BiSbN2Cl2 (Cmmm)

This crystal was built from BiTaN2Cl2 (Cmmm; itself made from NbO2 by substitution) by replacing Ta by Sb.

PBE: plane-wave DFT (Quantum ESPRESSO), gave the structure
SevenNet-l3i5: machine-learned potential, relaxed for itself
RPBE: plane-wave DFT (VASP), relaxed for itself

Computing times, on virtual CPUs of a shared server
Method | k-points | One run
PBE (Quantum ESPRESSO) | 6×6×12 | 2.3 min on 8 CPUs
RPBE (VASP) | 6×6×12 | not given
SCAN (VASP) | 6×6×12 | not given
SevenNet-l3i5 | n/a | under 1 s on 1 CPU
One run is the wall time to compute the 6-atom cell from scratch, at fixed geometry with those k-points, plus any analysis of its bands, orbitals and charges, which differs between methods.

A machine-learned potential finds that this structure, once disturbed, distorts and gains at least 180 meV per atom. The density of states is a broadened average over interpolated bands, and can be 20% or more from the value at the Fermi level itself.

Property | PBE | SevenNet-l3i5 | RPBE
Formation energy (eV/atom) | 0.273 | 0.148 | 0.386
Volume per atom (Å³) | 20.39 | 19.49 | 21.06
Bulk modulus (GPa) | n/a | 89 | n/a
Density of states at E_F (states/eV per atom) | 0.28 | n/a | 0.29

It has no band gap in PBE. With 9×9×15 k-points in place of 6×6×12, PBE gives a density of states at E_F of 0.25 states/eV per atom.

At 0 K, SevenNet-l3i5 finds it unstable, with imaginary vibration in a supercell of 12 atoms (down to 60i cm⁻¹). In PBE it is unstable against its elements.

The crystal is orthorhombic (Cmmm). Its primitive cell in extended XYZ format, in Å:
6
Lattice="3.6528 -5.1182 0 3.6528 5.1182 0 0 0 3.2716" pbc="T T T"
N 5.974 0 1.636
N 1.332 0 1.636
Cl 3.653 2.349 0
Cl 3.653 -2.349 0
Sb 0 0 0
Bi 3.653 0 1.636